Relaxed structures: CaCu2O3

In CaCu2O3, one Cu atom in 16 was replaced by Ag or Au. All runs used one cell of 48 atoms, in which the atoms and the lattice relaxed.

CaCu2O3 (Pmmn), relaxed in HISS:
{"group": "Pmmn", "origin": 2, "cell": {"a": 4.088, "b": 10.022, "c": 3.57}, "sites": [["Ca", "2a", 0.25, 0.25, 0.1005], ["Cu", "4e", 0.25, 0.5859, 0.3856], ["O", "2b", 0.25, 0.75, 0.1498], ["O", "4e", 0.25, 0.0852, 0.5884]]}

Ag substituting for Cu in CaCu2O3 (Pmmn), 1 in 16, relaxed in r2SCAN:
48
Lattice="-8.3568 0 0 4.1784 -0.0115 7.1433 0 9.9153 -0.016" pbc="T T T"
O 0 5.184 0.102
Ca -4.178 0.008 0.373
Ca 0 9.88 0.374
O -4.178 4.978 0.602
Ag 0 3.335 1.119
Cu 0 6.617 1.251
Cu -4.178 3.326 1.419
O -6.44 6.591 1.423
Cu -4.178 6.62 1.414
O -1.917 6.591 1.423
O -6.034 3.304 1.477
O -2.322 3.304 1.477
O -4.178 8.316 2.106
O 0 1.505 2.162
Cu -6.272 1.603 2.244
O -4.178 1.614 2.153
Cu -2.085 1.603 2.244
Cu -6.27 8.272 2.223
Cu -2.087 8.272 2.223
O 0 8.251 2.156
O -6.26 9.892 3.116
O -2.096 9.892 3.116
Ca -6.268 4.958 3.186
Ca -2.089 4.958 3.186
Ca 0 9.902 3.948
O -4.178 4.961 4.026
Ca -4.178 9.885 3.957
O 0 4.917 4.057
Cu 0 3.279 4.902
Cu -4.178 3.351 4.944
Cu 0 6.566 4.905
O -2.256 3.321 5.025
O 2.256 3.321 5.025
Cu -4.178 6.564 4.954
O -1.931 6.583 4.999
O 1.931 6.583 4.999
O -4.178 1.631 5.71
O 0 1.616 5.698
O -4.178 8.269 5.688
O 0 8.265 5.694
Cu -2.095 1.625 5.791
Cu 2.095 1.625 5.791
Cu -2.089 8.274 5.775
Cu 2.089 8.274 5.775
O -2.092 -0.009 6.669
O 2.092 -0.009 6.669
Ca -2.015 4.967 6.735
Ca 2.015 4.967 6.735

Ag substituting for Cu in CaCu2O3 (Pmmn), 1 in 16, relaxed in PBEsol:
48
Lattice="-8.3282 0 0 4.1641 -0.0102 7.1561 0 9.8482 -0.0143" pbc="T T T"
O 0 5.114 0.144
Ca -4.164 0.01 0.37
Ca 0 9.808 0.371
O -4.164 4.957 0.581
Ag 0 3.304 1.159
Cu 0 6.561 1.272
Cu -4.164 3.312 1.413
O -6.411 6.541 1.434
O -1.918 6.541 1.434
Cu -4.164 6.579 1.408
O -6.032 3.29 1.479
O -2.297 3.29 1.479
O -4.164 1.598 2.148
O -4.164 8.268 2.106
O 0 1.487 2.157
Cu -6.246 1.592 2.243
Cu -2.082 1.592 2.243
Cu -6.245 8.22 2.227
Cu -2.083 8.22 2.227
O 0 8.202 2.156
O -6.239 9.827 3.124
O -2.089 9.827 3.124
Ca -6.244 4.925 3.195
Ca -2.084 4.925 3.195
O -4.164 4.937 4.038
Ca -4.164 9.826 3.961
Ca 0 9.832 3.953
O 0 4.88 4.054
Cu 0 3.259 4.91
Cu 0 6.516 4.917
Cu -4.164 3.334 4.959
O -2.242 3.306 5.039
O 2.242 3.306 5.039
Cu -4.164 6.531 4.954
O -1.931 6.533 5.015
O 1.931 6.533 5.015
O -4.164 1.616 5.718
O 0 1.601 5.698
O -4.164 8.224 5.69
O 0 8.213 5.702
Cu -2.086 1.613 5.8
Cu 2.086 1.613 5.8
Cu -2.082 8.221 5.784
Cu 2.082 8.221 5.784
O -2.084 -0.008 6.683
O 2.084 -0.008 6.683
Ca -2.016 4.935 6.749
Ca 2.016 4.935 6.749

Ag substituting for Cu in CaCu2O3 (Pmmn), 1 in 16, relaxed in HSE06 (doubtful: the cells may differ in a second way, such as a distortion that only some of them made, so their differences needn't come from the stated change):
48
Lattice="-8.5675 0 0 4.2837 -0.0162 7.2027 0 9.8206 -0.0229" pbc="T T T"
O 0 5.112 0.182
Ca -4.284 0.012 0.298
Ca 0 9.786 0.288
O -4.284 4.918 0.581
Ag 0 3.295 1.194
Cu 0 6.538 1.3
Cu -4.284 3.31 1.443
Cu -4.284 6.557 1.419
O -6.107 3.288 1.523
O -2.461 3.288 1.523
O -6.732 6.512 1.459
O -1.835 6.512 1.459
O 0 1.453 2.123
O -4.284 1.6 2.148
O 0 8.182 2.145
O -4.284 8.258 2.063
Cu -6.403 1.583 2.241
Cu -2.164 1.583 2.241
Cu -6.445 8.191 2.209
Cu -2.122 8.191 2.209
O -6.416 9.795 3.132
O -2.151 9.795 3.132
Ca -6.42 4.912 3.284
Ca -2.147 4.912 3.284
Ca 0 0.019 3.929
Ca -4.284 9.748 3.906
O -4.284 4.896 4.069
O 0 4.884 4.08
Cu 0 3.248 4.943
Cu -4.284 3.325 5.005
Cu -4.284 6.522 4.968
Cu 0 6.483 4.973
O -2.445 3.308 5.104
O 2.445 3.308 5.104
O -1.836 6.493 5.076
O 1.836 6.493 5.076
O -4.284 1.604 5.719
O 0 1.59 5.714
O -4.284 8.208 5.692
O 0 8.189 5.698
Cu -2.167 1.611 5.816
Cu 2.167 1.611 5.816
Cu -2.125 8.187 5.792
Cu 2.125 8.187 5.792
O -2.143 -0.012 6.714
O 2.143 -0.012 6.714
Ca -2.088 4.917 6.865
Ca 2.088 4.917 6.865

Au substituting for Cu in CaCu2O3 (Pmmn), 1 in 16, relaxed in r2SCAN:
48
Lattice="-8.3287 0 0 4.1644 -0.0103 7.1528 0 9.9728 -0.0141" pbc="T T T"
O 0 5.143 0.295
Ca -4.164 9.955 0.351
Ca 0 9.958 0.36
O -4.164 4.974 0.523
Cu -4.164 3.316 1.34
Au 0 3.383 1.293
Cu 0 6.702 1.286
O -6.225 3.323 1.447
O -2.104 3.323 1.447
Cu -4.164 6.604 1.384
O -6.096 6.614 1.458
O -2.233 6.614 1.458
O -4.164 1.608 2.123
O -4.164 8.324 2.122
O 0 8.344 2.116
Cu -6.2 1.6 2.242
Cu -2.129 1.6 2.242
O 0 1.566 2.162
Cu -6.245 8.317 2.218
Cu -2.084 8.317 2.218
O -6.24 9.943 3.105
O -2.089 9.943 3.105
Ca -6.269 4.991 3.21
Ca -2.059 4.991 3.21
Ca 0 9.945 3.949
O -4.164 4.979 4.029
Ca -4.164 9.947 3.956
O 0 4.985 4.15
Cu -4.164 3.355 4.931
Cu -4.164 6.602 4.932
Cu 0 6.651 4.936
O -2.221 3.341 5.031
Cu 0 3.319 4.955
O 2.221 3.341 5.031
O -2.221 6.631 5.014
O 2.221 6.631 5.014
O -4.164 1.634 5.684
O 0 1.622 5.69
O -4.164 8.315 5.698
O 0 8.337 5.687
Cu -2.079 1.633 5.783
Cu 2.079 1.633 5.783
Cu -2.081 8.332 5.779
Cu 2.081 8.332 5.779
O -2.084 -0.001 6.661
O 2.084 -0.001 6.661
Ca -2.025 5.015 6.725
Ca 2.025 5.015 6.725

Au substituting for Cu in CaCu2O3 (Pmmn), 1 in 16, relaxed in PBEsol:
48
Lattice="-8.3129 0 0 4.1564 -0.0122 7.1717 0 9.8806 -0.017" pbc="T T T"
O 0 5.098 0.292
Ca -4.156 9.859 0.349
Ca 0 9.865 0.356
O -4.156 4.922 0.499
Cu -4.156 3.282 1.329
Au 0 3.353 1.296
Cu 0 6.643 1.288
Cu -4.156 6.534 1.383
O -6.224 3.293 1.456
O -2.089 3.293 1.456
O -6.085 6.545 1.463
O -2.228 6.545 1.463
O -4.156 1.588 2.121
O -4.156 8.249 2.125
O 0 8.275 2.119
O 0 1.544 2.168
Cu -6.19 1.58 2.249
Cu -2.123 1.58 2.249
Cu -6.234 8.24 2.224
Cu -2.079 8.24 2.224
O -6.228 9.849 3.124
O -2.085 9.849 3.124
Ca -6.257 4.943 3.217
Ca -2.056 4.943 3.217
O -4.156 4.931 4.024
Ca -4.156 9.858 3.963
Ca 0 9.852 3.958
O 0 4.934 4.142
Cu -4.156 3.327 4.943
Cu -4.156 6.539 4.939
Cu 0 6.584 4.943
O -2.22 3.316 5.046
Cu 0 3.29 4.968
O 2.22 3.316 5.046
O -2.213 6.564 5.026
O 2.213 6.564 5.026
O -4.156 1.615 5.702
O 0 1.601 5.703
O -4.156 8.246 5.707
O 0 8.262 5.695
Cu -2.072 1.617 5.802
Cu 2.072 1.617 5.802
Cu -2.076 8.258 5.793
Cu 2.076 8.258 5.793
O -2.079 -0.001 6.693
O 2.079 -0.001 6.693
Ca -2.026 4.97 6.742
Ca 2.026 4.97 6.742

Au substituting for Cu in CaCu2O3 (Pmmn), 1 in 16, relaxed in HSE06 (doubtful: the cells may differ in a second way, such as a distortion that only some of them made, so their differences needn't come from the stated change):
48
Lattice="-8.5983 0 0 4.2992 -0.0062 7.2122 0 9.8224 -0.0087" pbc="T T T"
Ca -4.299 0.002 0.258
O 0 5.047 0.341
Ca 0 9.801 0.31
O -4.299 4.914 0.522
Cu 0 6.623 1.303
Cu -4.299 3.255 1.354
Au 0 3.326 1.354
Cu -4.299 6.487 1.427
O -6.608 3.298 1.476
O -1.991 3.298 1.476
O -6.137 6.495 1.517
O -2.461 6.495 1.517
O 0 1.513 2.144
O -4.299 1.563 2.114
O -4.299 8.206 2.125
O 0 8.259 2.091
Cu -6.388 1.581 2.222
Cu -2.21 1.581 2.222
Cu -6.418 8.195 2.218
Cu -2.18 8.195 2.218
O -6.425 9.804 3.136
O -2.174 9.804 3.136
Ca -6.488 4.91 3.315
Ca -2.11 4.91 3.315
Ca -4.299 -0.004 3.918
Ca 0 9.785 3.897
O -4.299 4.913 4.095
O 0 4.907 4.168
Cu -4.299 3.323 5.013
Cu 0 3.261 4.998
Cu -4.299 6.497 5.022
Cu 0 6.558 4.977
O -2.46 3.309 5.107
O 2.46 3.309 5.107
O -2.458 6.514 5.104
O 2.458 6.514 5.104
O -4.299 1.607 5.71
O 0 1.573 5.691
O -4.299 8.215 5.708
O 0 8.229 5.708
Cu -2.157 1.614 5.811
Cu 2.157 1.614 5.811
Cu -2.161 8.208 5.809
Cu 2.161 8.208 5.809
O -2.153 0.001 6.723
O 2.153 0.001 6.723
Ca -2.092 4.934 6.878
Ca 2.092 4.934 6.878
